Crystal record: Mg4ScAlO7 (P63/mmc)

This crystal was derived from Zn4InAlO7 (P63/mmc; itself made from Zn4InGaO7 by substitution) by replacing In by Sc, then replacing Zn by Mg.

How was it computed?
The geometry is from r2SCAN (VASP, 520 eV cutoff) under symmetry constraints. Single-point runs followed with the hybrid HSE06 (VASP). Values from PBEsol (VASP) and the machine-learned potential SevenNet-0 follow a separate relaxation.

Computing times, on virtual CPUs of a shared Intel Xeon server
Method | k-points | One run
r2SCAN (VASP) | 7×7×1 | not given
r2SCAN (GPAW) | 7×7×1 | 33 min on 8 CPUs
PBEsol (VASP) | 7×7×1 | not given
rSCAN (GPAW) | 7×7×1 | 30 min on 8 CPUs
HSE06 (VASP) | 4×4×1 | not given
SevenNet-0 | n/a | under 1 s on 1 CPU
One run is the wall time to compute the 26-atom cell from scratch, at fixed geometry with those k-points, plus any analysis of its bands, orbitals and charges, which differs between methods.

Where are the atoms?
Hexagonal, P63/mmc (No. 194), with a = 3.248 Å, c = 32.001 Å
O 4f (2/3, 1/3, 0.0325), 4e (0, 0, 0.1133), 4f (2/3, 1/3, 0.1922), 2b (0, 0, 1/4)
Al 2d (2/3, 1/3, 1/4)
Mg 4f (2/3, 1/3, 0.0936), 4e (0, 0, 0.1745)
Sc 2a (0, 0, 0)

Sc has 6 O at 2.14 Å; Al has 5 O at 1.85 to 1.87 Å.

What does the calculation predict?
Property | Method and value
Band gap (eV) | r2SCAN gives 4.22, HSE06 gives 5.16, PBEsol gives 3.40
Formation energy (eV/atom) | r2SCAN gives −3.203, PBEsol gives −2.977, SevenNet-0 gives −2.920
Volume per atom (Å³) | r2SCAN gives 11.24, PBEsol gives 11.29, SevenNet-0 gives 11.62
Bulk modulus (GPa) | SevenNet-0 gives 135
Harmonic-mean electron mass (m_e) | r2SCAN gives 0.463, PBEsol gives 0.431
Harmonic-mean hole mass (m_e) | r2SCAN gives 1.37, PBEsol gives 1.29

In r2SCAN the gap is direct; the valence edge is mainly O p; the conduction edge is mainly O s and Mg s.

What is known of its stability?
At 0 K, SevenNet-0 finds no imaginary vibration at the zone centre.